Trigonal Ti7SiC8 from first principles

Ti7SiC8 was built from Ge7SiC8 (P3m1; itself made from Ge by substitution) by replacing Ge by Ti.

Method
rev-vdW-DF2: plane-wave DFT (VASP), gave the structure
rSCAN: meta-GGA DFT (GPAW), at the rev-vdW-DF2 geometry

Computing times, on virtual CPUs of a shared server
Method | k-points | One run
rev-vdW-DF2 (VASP) | 12×12×1 | not given
rSCAN (GPAW) | 12×12×1 | 29 min on 6 CPUs
One run is the wall time to compute the 16-atom cell from scratch, at fixed geometry with those k-points, plus any analysis of its bands, orbitals and charges, which differs between methods.

An atom moved by 0.8 Å as the cell relaxed, so its bonds may not be those that it was built with. A machine-learned potential finds that this structure, once disturbed, distorts and gains at least 531 meV per atom. The density of states is a broadened average over interpolated bands, and can be 20% or more from the value at the Fermi level itself. The formation energy's elemental references include diamond-cubic C.

Properties
Property | Method and value
Formation energy (eV/atom) | rev-vdW-DF2 gives 0.275
Volume per atom (Å³) | rev-vdW-DF2 gives 11.79
Density of states within 0.4 eV of E_F (states/eV per atom) | rev-vdW-DF2 gives 0.50, rSCAN gives 0.43

It has no band gap in rev-vdW-DF2, and the states at the Fermi level are mainly Ti d.

Stability
In rev-vdW-DF2 it is unstable against its elements.

Structure
The crystal is trigonal (P3m1). Its primitive cell in extended XYZ format, in Å:
16
Lattice="-1.4944 2.5884 0 -1.4944 -2.5884 0 0 0 24.3851" pbc="T T T"
C 0 0 4.835
C 0 0 1.386
C -1.494 -0.863 4.447
C -1.494 0.863 7.356
C 0 0 19.815
C 0 0 13.699
C -1.494 -0.863 16.626
C -1.494 0.863 19.301
Si 0 0 6.792
Ti 0 0 11.747
Ti -1.494 0.863 9.425
Ti -1.494 -0.863 2.289
Ti 0 0 17.546
Ti 0 0 23.818
Ti -1.494 0.863 21.386
Ti -1.494 -0.863 14.614